Relaxed structures: GePb2C2

Hydrostatic pressure was applied to GePb2C2. The atoms and the lattice relaxed at each pressure.

GePb2C2 (R3m), at 1.5 GPa, relaxed in rVV10:
{"group": "R3m", "cell": {"a": 3.852, "c": 50.905}, "sites": [["C", "3a", 0, 0, 0.5556], ["C", "3a", 0, 0, 0.7944], ["C", "3a", 0, 0, 0.9602], ["C", "3a", 0, 0, 0.9859], ["Ge", "3a", 0, 0, 0.4017], ["Ge", "3a", 0, 0, 0.7558], ["Pb", "3a", 0, 0, 0.1446], ["Pb", "3a", 0, 0, 0.206], ["Pb", "3a", 0, 0, 0.344], ["Pb", "3a", 0, 0, 0.6019]]}

GePb2C2 (R3m), at 3 GPa, relaxed in rVV10:
{"group": "R3m", "cell": {"a": 3.817, "c": 50.513}, "sites": [["C", "3a", 0, 0, 0.0139], ["C", "3a", 0, 0, 0.04], ["C", "3a", 0, 0, 0.2055], ["C", "3a", 0, 0, 0.4443], ["Ge", "3a", 0, 0, 0.2443], ["Ge", "3a", 0, 0, 0.5986], ["Pb", "3a", 0, 0, 0.398], ["Pb", "3a", 0, 0, 0.656], ["Pb", "3a", 0, 0, 0.7941], ["Pb", "3a", 0, 0, 0.8553]]}

GePb2C2 (R3m), at 6 GPa, relaxed in rVV10:
{"group": "R3m", "cell": {"a": 3.766, "c": 49.291}, "sites": [["C", "3a", 0, 0, 0.0131], ["C", "3a", 0, 0, 0.0404], ["C", "3a", 0, 0, 0.2057], ["C", "3a", 0, 0, 0.4436], ["Ge", "3a", 0, 0, 0.2452], ["Ge", "3a", 0, 0, 0.5997], ["Pb", "3a", 0, 0, 0.3968], ["Pb", "3a", 0, 0, 0.6567], ["Pb", "3a", 0, 0, 0.7937], ["Pb", "3a", 0, 0, 0.8551]]}
